Relaxed structures: AlSb

Films of AlSb with (110) faces were cut to different thicknesses. Each has the bulk's composition, and bare surfaces. The in-plane lattice was held at the bulk's, and all atoms relaxed.

The (110) surface of AlSb (F-43m), 17.5 Å film, relaxed in PBEsol (Quantum ESPRESSO):
16
Lattice="6.1554 0 0 0 4.3525 0 0 0 28.3029" pbc="T T F"
Sb 1.419 0 6.27
Al 2.662 2.176 7.12
Al 0.123 0 8.608
Sb 4.731 2.176 8.754
Sb 1.605 0 10.848
Al 3.156 2.176 10.922
Al 0.077 0 13.034
Sb 4.694 2.176 13.093
Sb 1.617 0 15.21
Al 3.155 2.176 15.269
Al 0.078 0 17.381
Sb 4.683 2.176 17.455
Sb 1.653 0 19.549
Al 3.2 2.176 19.695
Al 5.739 0 21.183
Sb 4.497 2.176 22.033
